Relaxed structures: Fe

In pure Fe, one Fe atom in 32 was replaced by Cu, Pd or Au. All runs used one cell of 32 atoms, in which the atoms and the lattice relaxed.

Cu substituting for Fe in Fe (I4/mmm), 1 in 32, spin-polarized, relaxed in PBE (VASP):
{"group": "I4/mmm", "cell": {"a": 9.704, "c": 7.37}, "sites": [["Cu", "2a", 0, 0, 0], ["Fe", "2b", 0, 0, 0.5], ["Fe", "4c", 0, 0.5, 0], ["Fe", "8h", 0.2498, 0.2498, 0], ["Fe", "8i", 0, 0.2548, 0], ["Fe", "8j", 0, 0.2505, 0.5], ["Fe", "16k", 0.1248, 0.3752, 0.25], ["Fe", "16m", 0.1265, 0.1265, 0.252]]}
